Nb4Ge2AlSn (P-6m2)

Nb4Ge2AlSn was modelled from Nb2CSn (P63/mmc) by replacing C by Ge, then making a 1 + 1 superlattice of Sn and Al (0001) planes (on the ordered crystal's own axes).

Structure relaxed by r2SCAN in the program VASP. Relaxed separately: PBEsol (GPAW) and the machine-learned potential PET-MAD-S 1.6.

Computing times, on virtual CPUs of a shared server
Method | k-points | One run
r2SCAN (VASP) | 12×12×3 | not given
r2SCAN (GPAW) | 12×12×3 | 92 s on 6 CPUs
PBEsol (GPAW) | 12×12×3 | 89 s on 2 CPUs
rSCAN (VASP) | 12×12×3 | not given
PET-MAD-S 1.6 | n/a | under 1 s on 1 CPU
One run is the wall time to compute the 8-atom cell from scratch, at fixed geometry with those k-points, plus any analysis of its bands, orbitals and charges, which differs between methods.

The density of states is a broadened average over interpolated bands, and can be 20% or more from the value at the Fermi level itself.

data_Nb4Ge2AlSn
_symmetry_space_group_name_H-M 'P-6m2'
_symmetry_Int_Tables_number 187
_cell_length_a 3.655
_cell_length_b 3.655
_cell_length_c 13.231
_cell_angle_alpha 90
_cell_angle_beta 90
_cell_angle_gamma 120
loop_
_atom_site_label
_atom_site_fract_x
_atom_site_fract_y
_atom_site_fract_z
Ge1 0 0 0.2561
Nb1 0.6667 0.3333 0.1465
Nb2 0.3333 0.6667 0.3631
Al1 0.6667 0.3333 0.5
Sn1 0.3333 0.6667 0

Method | Formation energy (eV/atom) | Volume per atom (Å³) | Bulk modulus (GPa) | Density of states within 0.4 eV of E_F (states/eV per atom)
r2SCAN | −0.102 | 19.13 | n/a | 0.48
PBEsol | −0.097 | 18.67 | n/a | 0.49
PET-MAD-S 1.6 | −0.094 | 18.82 | 124 | n/a

It has no band gap in r2SCAN, and the states at the Fermi level are mainly Nb d.

At 0 K, PET-MAD-S 1.6 finds it unstable, with imaginary vibration in a supercell of 32 atoms (down to 32i cm⁻¹).